Relaxed structures: SrCaHfIrO6

In SrCaHfIrO6, every Ir atom was replaced by Ti, Nb or Ta. Each began in the structure of SrCaHfIrO6, and the atoms and the lattice relaxed within its symmetry.

SrCaHfTiO6 (I-4), unstable to distortion according to a learned potential, relaxed in PBEsol (VASP):
{"group": "I-4", "cell": {"a": 5.525, "c": 8.016}, "sites": [["Ca", "2c", 0, 0.5, 0.25], ["Hf", "2b", 0, 0, 0.5], ["O", "4e", 0, 0, 0.2442], ["O", "8g", 0.1858, 0.6988, 0.0113], ["Sr", "2d", 0, 0.5, 0.75], ["Ti", "2a", 0, 0, 0]]}
